Relaxed structures: PtPd4Ag3Au

Shear strain was applied to PtPd4Ag3Au between [001] and [100]. The strain is the decrease of the right angle between them, in hundredths of a radian. Indices refer to the conventional cell of the ordered crystal (Imm2). On the tetragonal axes of the simpler crystal in which Au and Ag aren't told apart, [001] is of the type <100> and [100] is of the type <001>. Only the atoms relaxed in the strained cells.

PtPd4Ag3Au (Imm2), +1.12% shear strain between [001] and [100], relaxed in r2SCAN (VASP):
{"group": "Cm", "cell": {"a": 9.378, "b": 8.534, "c": 3.936, "beta": 114.17}, "sites": [["Ag", "2a", 0.3305, 0, 0.3299], ["Ag", "4b", 0.4995, 0.1696, 0.9996], ["Au", "2a", 0.1702, 0.5, 0.6708], ["Pd", "4b", 0.1649, 0.1649, 0.6647], ["Pd", "4b", 0.3347, 0.3351, 0.3349], ["Pt", "2a", 0.0009, 0, 0.0009]]}

PtPd4Ag3Au (Imm2), +1.12% shear strain between [001] and [100], relaxed in PBEsol (VASP):
{"group": "Cm", "cell": {"a": 9.272, "b": 8.437, "c": 3.898, "beta": 114.22}, "sites": [["Ag", "2a", 0.3308, 0, 0.3303], ["Ag", "4b", 0.4995, 0.1693, 0.9996], ["Au", "2a", 0.1701, 0.5, 0.6707], ["Pd", "4b", 0.1649, 0.165, 0.6646], ["Pd", "4b", 0.3347, 0.3349, 0.3349], ["Pt", "2a", 0.0009, 0, 0.0009]]}

PtPd4Ag3Au (Imm2), +2.25% shear strain between [001] and [100], relaxed in r2SCAN (VASP):
{"group": "Cm", "cell": {"a": 9.338, "b": 8.534, "c": 3.936, "beta": 113.63}, "sites": [["Ag", "2a", 0.3305, 0, 0.3294], ["Ag", "4b", 0.4995, 0.1696, 0.9997], ["Au", "2a", 0.1702, 0.5, 0.6713], ["Pd", "4b", 0.165, 0.1649, 0.6645], ["Pd", "4b", 0.3347, 0.3351, 0.335], ["Pt", "2a", 0.0009, 0, 0.001]]}

PtPd4Ag3Au (Imm2), +2.25% shear strain between [001] and [100], relaxed in PBEsol (VASP):
{"group": "Cm", "cell": {"a": 9.232, "b": 8.437, "c": 3.898, "beta": 113.68}, "sites": [["Ag", "2a", 0.3308, 0, 0.3298], ["Ag", "4b", 0.4995, 0.1693, 0.9996], ["Au", "2a", 0.1701, 0.5, 0.6712], ["Pd", "4b", 0.1649, 0.165, 0.6643], ["Pd", "4b", 0.3347, 0.335, 0.3351], ["Pt", "2a", 0.0009, 0, 0.0009]]}

PtPd4Ag3Au (Imm2), +3.38% shear strain between [001] and [100], relaxed in r2SCAN (VASP):
{"group": "Cm", "cell": {"a": 9.298, "b": 8.534, "c": 3.936, "beta": 113.09}, "sites": [["Ag", "2a", 0.3305, 0, 0.3289], ["Ag", "4b", 0.4995, 0.1696, 0.9997], ["Au", "2a", 0.1702, 0.5, 0.6719], ["Pd", "4b", 0.165, 0.1649, 0.6642], ["Pd", "4b", 0.3347, 0.3352, 0.3352], ["Pt", "2a", 0.0009, 0, 0.001]]}

PtPd4Ag3Au (Imm2), +3.38% shear strain between [001] and [100], relaxed in PBEsol (VASP):
{"group": "Cm", "cell": {"a": 9.192, "b": 8.437, "c": 3.898, "beta": 113.14}, "sites": [["Ag", "2a", 0.3309, 0, 0.3293], ["Ag", "4b", 0.4995, 0.1694, 0.9997], ["Au", "2a", 0.1701, 0.5, 0.6718], ["Pd", "4b", 0.1649, 0.165, 0.664], ["Pd", "4b", 0.3347, 0.335, 0.3353], ["Pt", "2a", 0.0009, 0, 0.001]]}
